Relaxed structures: Cu2ZnSiS2Se2

In Cu2ZnSiS2Se2, one Si atom in 4 was replaced by B or Ga. All runs used one cell of 32 atoms, in which the atoms and the lattice relaxed.

B substituting for Si in Cu2ZnSiS2Se2 (Fmm2), 1 in 4, relaxed in r2SCAN (VASP):
{"group": "Imm2", "cell": {"a": 7.595, "b": 14.862, "c": 10.766}, "sites": [["B", "2a", 0, 0, 0.2312], ["Cu", "8e", 0.2425, 0.1236, 0.0064], ["Cu", "8e", 0.249, 0.1199, 0.4937], ["S", "4d", 0, 0.1063, 0.1247], ["S", "4d", 0, 0.133, 0.6118], ["S", "4d", 0, 0.3654, 0.6138], ["S", "4d", 0, 0.3828, 0.1111], ["Se", "4c", 0.221, 0, 0.3492], ["Se", "4c", 0.2375, 0.5, 0.3618], ["Se", "8e", 0.2378, 0.2483, 0.8633], ["Si", "2b", 0, 0.5, 0.2303], ["Si", "4d", 0, 0.249, 0.7326], ["Zn", "2a", 0, 0, 0.7309], ["Zn", "2b", 0, 0.5, 0.7367], ["Zn", "4d", 0, 0.2446, 0.2295]]}

B substituting for Si in Cu2ZnSiS2Se2 (Fmm2), 1 in 4, relaxed in PBEsol (GPAW):
{"group": "Imm2", "cell": {"a": 7.566, "b": 14.769, "c": 10.716}, "sites": [["B", "2a", 0, 0, 0.2315], ["Cu", "8e", 0.2426, 0.1235, 0.0069], ["Cu", "8e", 0.2492, 0.1198, 0.4941], ["S", "4d", 0, 0.1064, 0.1247], ["S", "4d", 0, 0.132, 0.6099], ["S", "4d", 0, 0.3664, 0.6125], ["S", "4d", 0, 0.3817, 0.1094], ["Se", "4c", 0.2213, 0, 0.349], ["Se", "4c", 0.2396, 0.5, 0.3629], ["Se", "8e", 0.2397, 0.2482, 0.8647], ["Si", "2b", 0, 0.5, 0.2304], ["Si", "4d", 0, 0.2489, 0.7329], ["Zn", "2a", 0, 0, 0.7302], ["Zn", "2b", 0, 0.5, 0.7358], ["Zn", "4d", 0, 0.2449, 0.2294]]}

Ga substituting for Si in Cu2ZnSiS2Se2 (Fmm2), 1 in 4, relaxed in r2SCAN (VASP):
{"group": "Imm2", "cell": {"a": 7.673, "b": 15.033, "c": 10.887}, "sites": [["Cu", "8e", 0.2483, 0.3754, 0.002], ["Cu", "8e", 0.2487, 0.3728, 0.4981], ["Ga", "2a", 0, 0, 0.2324], ["S", "4d", 0, 0.122, 0.1057], ["S", "4d", 0, 0.1347, 0.6144], ["S", "4d", 0, 0.367, 0.6129], ["S", "4d", 0, 0.3837, 0.1171], ["Se", "4c", 0.2376, 0.5, 0.3624], ["Se", "4c", 0.2457, 0, 0.3674], ["Se", "8e", 0.2391, 0.2519, 0.8595], ["Si", "2b", 0, 0.5, 0.2337], ["Si", "4d", 0, 0.2515, 0.7322], ["Zn", "2a", 0, 0, 0.7316], ["Zn", "2b", 0, 0.5, 0.7373], ["Zn", "4d", 0, 0.2474, 0.2272]]}

Ga substituting for Si in Cu2ZnSiS2Se2 (Fmm2), 1 in 4, relaxed in PBEsol (GPAW):
{"group": "Imm2", "cell": {"a": 7.649, "b": 14.963, "c": 10.829}, "sites": [["Cu", "8e", 0.2478, 0.3727, 0.4978], ["Cu", "8e", 0.2486, 0.3752, 0.003], ["Ga", "2a", 0, 0, 0.2325], ["S", "4d", 0, 0.1231, 0.1034], ["S", "4d", 0, 0.1337, 0.6131], ["S", "4d", 0, 0.3682, 0.6114], ["S", "4d", 0, 0.3825, 0.1157], ["Se", "4c", 0.2395, 0.5, 0.3636], ["Se", "4c", 0.2475, 0, 0.3689], ["Se", "8e", 0.2412, 0.2522, 0.8606], ["Si", "2b", 0, 0.5, 0.2338], ["Si", "4d", 0, 0.2517, 0.7324], ["Zn", "2a", 0, 0, 0.7315], ["Zn", "2b", 0, 0.5, 0.737], ["Zn", "4d", 0, 0.2474, 0.227]]}
